Relaxed structures: NiCu7In4

Hydrostatic pressure was applied to NiCu7In4. The atoms and the lattice relaxed at each pressure.

NiCu7In4 (P-3m1), unstable to distortion according to a learned potential, relaxed in PBEsol (VASP):
{"group": "P-3m1", "cell": {"a": 4.293, "c": 10.791}, "sites": [["Cu", "1a", 0, 0, 0], ["Cu", "2c", 0, 0, 0.2528], ["Cu", "2d", "1/3", "2/3", 0.167], ["Cu", "2d", "1/3", "2/3", 0.6646], ["In", "2d", "1/3", "2/3", 0.4089], ["In", "2d", "1/3", "2/3", 0.9042], ["Ni", "1b", 0, 0, 0.5]]}

NiCu7In4 (P-3m1), at 4 GPa, relaxed in r2SCAN (VASP):
{"group": "P-3m1", "cell": {"a": 4.275, "c": 10.73}, "sites": [["Cu", "1a", 0, 0, 0], ["Cu", "2c", 0, 0, 0.2527], ["Cu", "2d", "1/3", "2/3", 0.1672], ["Cu", "2d", "1/3", "2/3", 0.6648], ["In", "2d", "1/3", "2/3", 0.4092], ["In", "2d", "1/3", "2/3", 0.9047], ["Ni", "1b", 0, 0, 0.5]]}

NiCu7In4 (P-3m1), at 4 GPa, relaxed in PBEsol (VASP):
{"group": "P-3m1", "cell": {"a": 4.254, "c": 10.674}, "sites": [["Cu", "1a", 0, 0, 0], ["Cu", "2c", 0, 0, 0.2524], ["Cu", "2d", "1/3", "2/3", 0.1668], ["Cu", "2d", "1/3", "2/3", 0.6647], ["In", "2d", "1/3", "2/3", 0.409], ["In", "2d", "1/3", "2/3", 0.9046], ["Ni", "1b", 0, 0, 0.5]]}

NiCu7In4 (P-3m1), at 8 GPa, relaxed in r2SCAN (VASP):
{"group": "P-3m1", "cell": {"a": 4.239, "c": 10.627}, "sites": [["Cu", "1a", 0, 0, 0], ["Cu", "2c", 0, 0, 0.2523], ["Cu", "2d", "1/3", "2/3", 0.167], ["Cu", "2d", "1/3", "2/3", 0.665], ["In", "2d", "1/3", "2/3", 0.4092], ["In", "2d", "1/3", "2/3", 0.905], ["Ni", "1b", 0, 0, 0.5]]}

NiCu7In4 (P-3m1), at 8 GPa, relaxed in PBEsol (VASP):
{"group": "P-3m1", "cell": {"a": 4.219, "c": 10.574}, "sites": [["Cu", "1a", 0, 0, 0], ["Cu", "2c", 0, 0, 0.2521], ["Cu", "2d", "1/3", "2/3", 0.1667], ["Cu", "2d", "1/3", "2/3", 0.6648], ["In", "2d", "1/3", "2/3", 0.4091], ["In", "2d", "1/3", "2/3", 0.905], ["Ni", "1b", 0, 0, 0.5]]}

NiCu7In4 (P-3m1), at 12 GPa, relaxed in r2SCAN (VASP):
{"group": "P-3m1", "cell": {"a": 4.208, "c": 10.538}, "sites": [["Cu", "1a", 0, 0, 0], ["Cu", "2c", 0, 0, 0.2519], ["Cu", "2d", "1/3", "2/3", 0.1669], ["Cu", "2d", "1/3", "2/3", 0.6652], ["In", "2d", "1/3", "2/3", 0.4093], ["In", "2d", "1/3", "2/3", 0.9054], ["Ni", "1b", 0, 0, 0.5]]}

NiCu7In4 (P-3m1), at 12 GPa, relaxed in PBEsol (VASP):
{"group": "P-3m1", "cell": {"a": 4.188, "c": 10.486}, "sites": [["Cu", "1a", 0, 0, 0], ["Cu", "2c", 0, 0, 0.2519], ["Cu", "2d", "1/3", "2/3", 0.1667], ["Cu", "2d", "1/3", "2/3", 0.6649], ["In", "2d", "1/3", "2/3", 0.4091], ["In", "2d", "1/3", "2/3", 0.9053], ["Ni", "1b", 0, 0, 0.5]]}

NiCu7In4 (P-3m1), at 16 GPa, relaxed in r2SCAN (VASP):
{"group": "P-3m1", "cell": {"a": 4.178, "c": 10.455}, "sites": [["Cu", "1a", 0, 0, 0], ["Cu", "2c", 0, 0, 0.2516], ["Cu", "2d", "1/3", "2/3", 0.1669], ["Cu", "2d", "1/3", "2/3", 0.6653], ["In", "2d", "1/3", "2/3", 0.4093], ["In", "2d", "1/3", "2/3", 0.9056], ["Ni", "1b", 0, 0, 0.5]]}

NiCu7In4 (P-3m1), at 16 GPa, relaxed in PBEsol (VASP):
{"group": "P-3m1", "cell": {"a": 4.16, "c": 10.407}, "sites": [["Cu", "1a", 0, 0, 0], ["Cu", "2c", 0, 0, 0.2517], ["Cu", "2d", "1/3", "2/3", 0.1667], ["Cu", "2d", "1/3", "2/3", 0.665], ["In", "2d", "1/3", "2/3", 0.4092], ["In", "2d", "1/3", "2/3", 0.9056], ["Ni", "1b", 0, 0, 0.5]]}
